Relaxed structures: PtPd2Cu9

One point defect at a time was put into PtPd2Cu9: Cu vacancy (site 1 of 4); Pd vacancy; Pt vacancy. The perfect cell has 48 atoms. Its lattice was held, and the atoms relaxed.

A neutral Cu vacancy (site 1 of 4) in PtPd2Cu9 (P4/mmm), 48-atom cell, relaxed in r2SCAN:
{"group": "I4/mmm", "cell": {"a": 7.357, "c": 22.049}, "sites": [["Cu", "2b", 0, 0, 0.5], ["Cu", "4c", 0, 0.5, 0], ["Cu", "4e", 0, 0, 0.1663], ["Cu", "4e", 0, 0, 0.3337], ["Cu", "8g", 0, 0.5, 0.1668], ["Cu", "16n", 0, 0.248, 0.0828], ["Cu", "16n", 0, 0.2498, 0.2501], ["Cu", "16n", 0, 0.2511, 0.417], ["Pd", "16m", 0.2497, 0.2497, 0.1665], ["Pt", "8h", 0.2465, 0.2465, 0]]}

A neutral Cu vacancy (site 1 of 4) in PtPd2Cu9 (P4/mmm), 48-atom cell, relaxed in PBEsol:
{"group": "I4/mmm", "cell": {"a": 7.32, "c": 21.952}, "sites": [["Cu", "2a", 0, 0, 0], ["Cu", "4c", 0, 0.5, 0], ["Cu", "4e", 0, 0, 0.1662], ["Cu", "4e", 0, 0, 0.3335], ["Cu", "8g", 0, 0.5, 0.1668], ["Cu", "16n", 0, 0.2479, 0.417], ["Cu", "16n", 0, 0.2498, 0.2499], ["Cu", "16n", 0, 0.2511, 0.0829], ["Pd", "16m", 0.2498, 0.2498, 0.3335], ["Pt", "8h", 0.246, 0.246, 0.5]]}

A neutral Pd vacancy in PtPd2Cu9 (P4/mmm), 48-atom cell, relaxed in r2SCAN:
{"group": "I4mm", "cell": {"a": 7.357, "c": 22.049}, "sites": [["Cu", "8c", 0.2454, 0.2454, 0.1669], ["Cu", "8c", 0.2495, 0.2495, 0.3322], ["Cu", "8c", 0.2496, 0.2496, 0.0009], ["Cu", "8d", 0, 0.2445, 0.2479], ["Cu", "8d", 0, 0.2451, 0.0857], ["Cu", "8d", 0, 0.2503, 0.9167], ["Cu", "8d", 0, 0.2505, 0.4163], ["Cu", "8d", 0, 0.2506, 0.7494], ["Cu", "8d", 0, 0.2508, 0.584], ["Pd", "2a", 0, 0, 0.3325], ["Pd", "2a", 0, 0, 0.6668], ["Pd", "2a", 0, 0, 0.8331], ["Pd", "4b", 0, 0.5, 0.1669], ["Pd", "4b", 0, 0.5, 0.3323], ["Pt", "2a", 0, 0, 0.0011], ["Pt", "2a", 0, 0, 0.5001], ["Pt", "4b", 0, 0.5, 0.0007]]}

A neutral Pd vacancy in PtPd2Cu9 (P4/mmm), 48-atom cell, relaxed in PBEsol:
{"group": "I4mm", "cell": {"a": 7.32, "c": 21.952}, "sites": [["Cu", "8c", 0.2455, 0.2455, 0.1669], ["Cu", "8c", 0.2495, 0.2495, 0.3322], ["Cu", "8c", 0.2496, 0.2496, 0.0009], ["Cu", "8d", 0, 0.2446, 0.2479], ["Cu", "8d", 0, 0.245, 0.0857], ["Cu", "8d", 0, 0.2504, 0.9166], ["Cu", "8d", 0, 0.2505, 0.4163], ["Cu", "8d", 0, 0.2506, 0.7494], ["Cu", "8d", 0, 0.2508, 0.5841], ["Pd", "2a", 0, 0, 0.3325], ["Pd", "2a", 0, 0, 0.6668], ["Pd", "2a", 0, 0, 0.8331], ["Pd", "4b", 0, 0.5, 0.1669], ["Pd", "4b", 0, 0.5, 0.3323], ["Pt", "2a", 0, 0, 0.001], ["Pt", "2a", 0, 0, 0.5001], ["Pt", "4b", 0, 0.5, 0.0007]]}

A neutral Pt vacancy in PtPd2Cu9 (P4/mmm), 48-atom cell, relaxed in r2SCAN:
{"group": "I4/mmm", "cell": {"a": 7.357, "c": 22.049}, "sites": [["Cu", "8h", 0.2457, 0.2457, 0], ["Cu", "16m", 0.2494, 0.2494, 0.166], ["Cu", "16n", 0, 0.245, 0.0814], ["Cu", "16n", 0, 0.2503, 0.2499], ["Cu", "16n", 0, 0.2506, 0.417], ["Pd", "4e", 0, 0, 0.1657], ["Pd", "4e", 0, 0, 0.3332], ["Pd", "8g", 0, 0.5, 0.1662], ["Pt", "2b", 0, 0, 0.5], ["Pt", "4c", 0, 0.5, 0]]}

A neutral Pt vacancy in PtPd2Cu9 (P4/mmm), 48-atom cell, relaxed in PBEsol:
{"group": "I4/mmm", "cell": {"a": 7.32, "c": 21.952}, "sites": [["Cu", "8h", 0.2456, 0.2456, 0], ["Cu", "16m", 0.2494, 0.2494, 0.1661], ["Cu", "16n", 0, 0.245, 0.0815], ["Cu", "16n", 0, 0.2503, 0.2499], ["Cu", "16n", 0, 0.2507, 0.4169], ["Pd", "4e", 0, 0, 0.1658], ["Pd", "4e", 0, 0, 0.3332], ["Pd", "8g", 0, 0.5, 0.1662], ["Pt", "2b", 0, 0, 0.5], ["Pt", "4c", 0, 0.5, 0]]}
